Computed properties of BaPb3S4 (Cmmm)

The starting structure is a calculated one from the Alexandria database (agm006041720).

We optimised the atoms and lattice with plane-wave r2SCAN in VASP, keeping the symmetry. We then ran the hybrid HSE06 (VASP) on the result. For comparison we relaxed it with PBEsol (GPAW) and the machine-learned potential PET-OMat-S.

Computing times, on virtual CPUs of a shared Intel Xeon server
Method | k-points | One run
r2SCAN (VASP) | 4×4×6 | not given
r2SCAN (GPAW) | 4×4×6 | 8.4 min on 8 CPUs
PBEsol (GPAW) | 4×4×6 | 2.9 min on 2 CPUs
TPSS (VASP) | 4×4×6 | not given
rMGGAC (VASP) | 4×4×6 | not given
HSE06 (VASP) | 2×2×3 | not given
HSEsol (VASP) | 2×2×3 | not given
PET-OMat-S | n/a | under 1 s on 1 CPU
One run is the wall time to compute the 8-atom cell from scratch, at fixed geometry with those k-points, plus any analysis of its bands, orbitals and charges, which differs between methods.

Spin-orbit coupling is left out of the properties listed below, though the crystal holds Pb. The formation energy's elemental references include the S8 molecule.

The crystal is orthorhombic (Cmmm). Its primitive cell in POSCAR format:
BaPb3S4
1.0
4.3064 -6.0836 0
4.3064 6.0836 0
0 0 4.309
S Ba Pb
4 1 3
Direct
0.2589 0.2589 0.5
0.7411 0.7411 0.5
0.7456 0.2544 0
0.2544 0.7456 0
0 0 0
0.5 0.5 0
0 0.5 0.5
0.5 0 0.5

Ba has 6 S at 3.10 Å; Pb has 6 S at 2.99 to 3.05 Å.

Property | r2SCAN | HSE06 | PBEsol | PET-OMat-S
Band gap (eV) | 1.20 | 1.42 | 0.70 | n/a
Formation energy (eV/atom) | −1.102 | n/a | −0.935 | −0.923
Volume per atom (Å³) | 28.22 | n/a | 27.20 | 28.72
Bulk modulus (GPa) | 54 | n/a | 56 | 51
Shear modulus (GPa) | 28 | n/a | 29 | 26
Debye temperature from elasticity (K) | 227 | n/a | 227 | 217
Highest TO phonon at Γ (cm⁻¹) | n/a | n/a | 251 | 241

In r2SCAN the gap is direct; the valence edge is mainly S p and Pb s; the conduction edge is mainly Pb p and S s.

At 0 K, PBEsol finds it unstable, with imaginary vibration at the zone centre (down to 54i cm⁻¹).